Relaxed structures: MgTiO3

In MgTiO3, every Ti atom was replaced by Si, Ge or Sn. Each began in the structure of MgTiO3, and the atoms and the lattice relaxed within its symmetry.

MgGeO3 (R-3), held on the lattice of MgTiO3, relaxed in PBE:
{"group": "R-3", "cell": {"a": 5.096, "c": 14.034}, "sites": [["Ge", "6c", 0, 0, 0.1539], ["Mg", "6c", 0, 0, 0.3606], ["O", "18f", 0.018, 0.6402, 0.4229]]}
